Relaxed structures: YPSe4

In YPSe4, one Se atom in 16 (site 1 of 4) was replaced by S, Cl or As. All runs used one cell of 24 atoms, in which the atoms and the lattice relaxed.

YPSe4 (P-1), relaxed in r2SCAN+D3(BJ):
{"group": "P-1", "cell": {"a": 6.673, "b": 6.858, "c": 7.131, "alpha": 85.71, "beta": 87.84, "gamma": 83.17}, "sites": [["P", "2i", 0.3048, 0.7625, 0.7969], ["Se", "2i", 0.0859, 0.0281, 0.7351], ["Se", "2i", 0.1125, 0.5257, 0.7598], ["Se", "2i", 0.3861, 0.7691, 0.0964], ["Se", "2i", 0.429, 0.2584, 0.3858], ["Y", "2i", 0.2075, 0.2059, 0.0649]]}

YPSe4 (P-1), relaxed in rVV10:
{"group": "P-1", "cell": {"a": 6.801, "b": 6.945, "c": 7.035, "alpha": 84.57, "beta": 87.68, "gamma": 82.11}, "sites": [["P", "2i", 0.3053, 0.7654, 0.7927], ["Se", "2i", 0.0823, 0.0367, 0.7306], ["Se", "2i", 0.1127, 0.5302, 0.7539], ["Se", "2i", 0.3892, 0.7674, 0.1025], ["Se", "2i", 0.4268, 0.2595, 0.3955], ["Y", "2i", 0.2086, 0.2027, 0.0686]]}

YPSe4 (P-1), relaxed in r2SCAN+rVV10:
{"group": "P-1", "cell": {"a": 6.676, "b": 6.861, "c": 7.138, "alpha": 85.68, "beta": 87.8, "gamma": 83.23}, "sites": [["P", "2i", 0.3048, 0.7625, 0.7968], ["Se", "2i", 0.086, 0.0282, 0.7352], ["Se", "2i", 0.1123, 0.5256, 0.7595], ["Se", "2i", 0.3857, 0.7688, 0.0965], ["Se", "2i", 0.4288, 0.2579, 0.386], ["Y", "2i", 0.2076, 0.2061, 0.0648]]}

S substituting for Se (site 1 of 4) in YPSe4 (P-1), 1 in 16, relaxed in r2SCAN+D3(BJ):
24
Lattice="-5.8272 6.8345 0.1231 -0.4953 -6.4411 7.0121 6.9632 0.2854 7.0376" pbc="T T T"
P -1.758 1.714 1.476
Se -0.49 -0.061 1.904
Se -3.463 1.936 2.782
Se -2.075 5.328 4.427
Se 0.593 -2.973 5.303
S 0.881 0.334 5.32
Se 1.391 3.772 5.404
P 2.058 -1.336 5.631
Se 4.561 1.816 6.387
Se -2.05 1.909 6.421
Y -1.233 -1.06 6.586
Y -0.437 5.691 6.717
Y 1.078 -5.013 7.451
Y 1.879 1.73 7.538
Se -3.91 -1.152 7.768
Se 2.713 -1.232 7.759
P -1.442 2.054 8.564
Se -0.765 -3.098 8.737
Se 0.063 3.659 8.856
Se -0.209 0.254 8.97
Se 2.678 -4.556 9.742
Se 4.09 -1.261 11.362
Se 1.138 0.737 12.283
P 2.397 -1.049 12.685

S substituting for Se (site 1 of 4) in YPSe4 (P-1), 1 in 16, relaxed in rVV10:
24
Lattice="-5.8819 6.8641 0.1761 -0.5542 -6.4582 6.8633 7.0933 0.3982 6.9419" pbc="T T T"
P -1.781 1.717 1.495
Se -0.482 -0.097 1.916
Se -3.525 1.967 2.82
Se -2.062 5.398 4.342
Se 0.583 -2.937 5.164
S 0.893 0.422 5.221
Se 1.441 3.891 5.319
P 2.089 -1.278 5.517
Se 4.639 1.927 6.27
Se -2.093 1.976 6.304
Y -1.265 -1.004 6.453
Y -0.405 5.82 6.655
Y 1.065 -5.018 7.333
Y 1.929 1.8 7.463
Se 2.773 -1.17 7.686
Se -3.967 -1.138 7.692
P -1.459 2.119 8.49
Se -0.805 -3.09 8.625
Se 0.095 3.74 8.805
Se -0.198 0.274 8.875
Se 2.683 -4.485 9.638
Se 4.162 -1.161 11.124
Se 1.143 0.901 12.095
P 2.435 -0.925 12.474

S substituting for Se (site 1 of 4) in YPSe4 (P-1), 1 in 16, relaxed in r2SCAN+rVV10:
24
Lattice="-5.8341 6.842 0.1234 -0.489 -6.4421 7.0169 6.9693 0.2841 7.048" pbc="T T T"
P -1.759 1.716 1.477
Se -0.49 -0.062 1.905
Se -3.466 1.937 2.785
Se -2.076 5.338 4.431
Se 0.596 -2.973 5.306
S 0.885 0.338 5.327
Se 1.389 3.775 5.41
P 2.062 -1.336 5.637
Se 4.567 1.818 6.396
Se -2.047 1.917 6.428
Y -1.231 -1.058 6.593
Y -0.438 5.696 6.727
Y 1.085 -5.012 7.457
Y 1.883 1.733 7.548
Se 2.716 -1.234 7.768
Se -3.91 -1.15 7.774
P -1.441 2.059 8.575
Se -0.759 -3.096 8.746
Se 0.066 3.665 8.869
Se -0.207 0.255 8.98
Se 2.684 -4.558 9.753
Se 4.099 -1.257 11.373
Se 1.144 0.744 12.297
P 2.403 -1.045 12.698

Cl substituting for Se (site 1 of 4) in YPSe4 (P-1), 1 in 16, spin-polarized, relaxed in r2SCAN+D3(BJ):
24
Lattice="-5.8856 6.8691 0.3347 -0.6073 -6.3515 6.7678 6.9936 0.4694 6.8535" pbc="T T T"
P -1.812 1.693 1.486
Se -0.543 -0.088 1.946
Se -3.535 1.941 2.769
Se -1.929 5.084 4.461
Se 0.511 -2.745 5.125
Cl 0.426 0.933 5.268
P 2.237 -1.383 5.351
Se 1.444 4.062 5.375
Se 4.542 1.967 6.211
Y -1.33 -0.821 6.468
Se -2.363 2.057 6.455
Y -0.421 5.917 6.736
Y 0.944 -4.913 7.321
Y 1.824 1.883 7.357
Se 2.734 -1.066 7.501
Se -4.003 -1.011 7.732
Se -0.929 -3.018 8.507
P -1.568 2.172 8.518
Se -0.259 0.39 8.846
Se -0.021 3.762 8.75
Se 2.667 -4.488 9.571
Se 4.003 -0.925 11.125
Se 1.061 1.122 12.12
P 2.326 -0.682 12.474

Cl substituting for Se (site 1 of 4) in YPSe4 (P-1), 1 in 16, spin-polarized, relaxed in rVV10:
24
Lattice="-5.9422 6.8965 0.3889 -0.6704 -6.3654 6.6221 7.1161 0.5778 6.7525" pbc="T T T"
P -1.835 1.699 1.51
Se -0.535 -0.124 1.968
Se -3.602 1.978 2.808
Se -1.916 5.111 4.393
Se 0.492 -2.703 4.982
P 2.253 -1.294 5.202
Cl 0.421 1.049 5.172
Se 1.485 4.178 5.291
Se 4.612 2.074 6.091
Y -1.363 -0.772 6.333
Se -2.42 2.117 6.346
Y -0.399 6.039 6.679
Y 0.923 -4.917 7.205
Y 1.867 1.953 7.279
Se 2.78 -1.007 7.409
Se -4.062 -0.995 7.658
Se -0.967 -3.002 8.391
P -1.587 2.228 8.446
Se -0.245 0.404 8.747
Se 0.001 3.841 8.703
Se 2.668 -4.432 9.47
Se 4.063 -0.84 10.888
Se 1.056 1.286 11.931
P 2.352 -0.564 12.262

Cl substituting for Se (site 1 of 4) in YPSe4 (P-1), 1 in 16, spin-polarized, relaxed in r2SCAN+rVV10:
24
Lattice="-5.8912 6.873 0.3391 -0.6061 -6.3489 6.7617 6.9987 0.4729 6.8525" pbc="T T T"
P -1.813 1.694 1.489
Se -0.543 -0.09 1.949
Se -3.538 1.942 2.774
Se -1.931 5.089 4.461
Se 0.51 -2.74 5.119
P 2.239 -1.376 5.345
Cl 0.426 0.94 5.267
Se 1.443 4.068 5.372
Se 4.547 1.975 6.21
Y -1.331 -0.816 6.465
Se -2.365 2.065 6.453
Y -0.422 5.924 6.739
Y 0.946 -4.909 7.317
Y 1.827 1.888 7.356
Se 2.735 -1.065 7.499
Se -4.006 -1.008 7.731
Se -0.927 -3.013 8.506
P -1.568 2.177 8.519
Se -0.257 0.392 8.845
Se -0.02 3.767 8.753
Se 2.671 -4.487 9.569
Se 4.007 -0.915 11.118
Se 1.062 1.135 12.117
P 2.328 -0.673 12.468

As substituting for Se (site 1 of 4) in YPSe4 (P-1), 1 in 16, relaxed in r2SCAN+D3(BJ):
24
Lattice="-5.8144 6.8126 0.2147 -0.6302 -6.4408 6.7988 7.005 0.4349 6.8174" pbc="T T T"
P -1.728 1.71 1.543
Se -0.471 -0.095 1.921
Se -3.449 1.926 2.832
Se -2.077 5.262 4.348
As 0.646 0.52 5.081
Se 0.555 -2.959 5.204
Se 1.454 3.923 5.236
P 1.992 -1.247 5.428
Se 4.64 1.996 6.225
Se -2.202 1.895 6.268
Y -1.375 -1.123 6.428
Y -0.424 5.813 6.554
Y 0.984 -5.015 7.286
Y 1.956 1.9 7.352
Se 2.738 -1.06 7.542
Se -4.037 -1.183 7.636
P -1.476 2.088 8.355
Se -0.862 -3.12 8.621
Se 0.02 3.719 8.638
Se -0.159 0.318 8.67
Se 2.671 -4.506 9.51
Se 3.985 -1.108 10.988
Se 1.042 0.912 11.978
P 2.301 -0.887 12.327

As substituting for Se (site 1 of 4) in YPSe4 (P-1), 1 in 16, relaxed in rVV10:
24
Lattice="-5.8915 6.7996 0.2847 -0.5484 -6.2717 6.4821 7.3374 0.7065 6.8831" pbc="T T T"
P -1.777 1.671 1.46
Se -0.473 -0.153 1.862
Se -3.489 2.003 2.816
Se -1.776 5.496 4.341
Se 0.741 -2.623 4.875
As 1.054 0.96 4.92
P 2.266 -0.955 5.297
Se 1.706 4.176 5.46
Y -1.223 -0.77 6.109
Se 4.802 2.15 6.213
Se -2.009 2.213 6.161
Y -0.242 6.021 6.701
Y 1.112 -4.802 6.95
Se -3.887 -0.91 7.443
Se 2.901 -0.995 7.515
Y 2.13 2.009 7.494
Se -0.793 -2.949 8.205
P -1.381 2.231 8.358
Se -0.099 0.362 8.601
Se 0.159 3.847 8.815
Se 2.628 -4.372 9.388
Se 4.382 -0.753 10.83
Se 1.359 1.383 11.784
P 2.678 -0.426 12.2

As substituting for Se (site 1 of 4) in YPSe4 (P-1), 1 in 16, relaxed in r2SCAN+rVV10:
24
Lattice="-5.8184 6.8188 0.225 -0.6349 -6.44 6.7989 7.0028 0.4397 6.817" pbc="T T T"
P -1.727 1.712 1.551
Se -0.47 -0.097 1.924
Se -3.451 1.926 2.842
Se -2.087 5.273 4.354
As 0.636 0.528 5.081
Se 0.547 -2.957 5.203
Se 1.444 3.933 5.238
P 1.985 -1.241 5.425
Se 4.639 2.007 6.229
Se -2.209 1.904 6.276
Y -1.383 -1.118 6.433
Y -0.433 5.823 6.562
Y 0.981 -5.013 7.289
Y 1.953 1.907 7.354
Se 2.732 -1.058 7.542
Se -4.046 -1.18 7.644
P -1.479 2.095 8.366
Se -0.864 -3.116 8.63
Se 0.017 3.727 8.648
Se -0.159 0.322 8.675
Se 2.673 -4.508 9.515
Se 3.975 -1.099 10.991
Se 1.03 0.928 11.988
P 2.29 -0.876 12.332
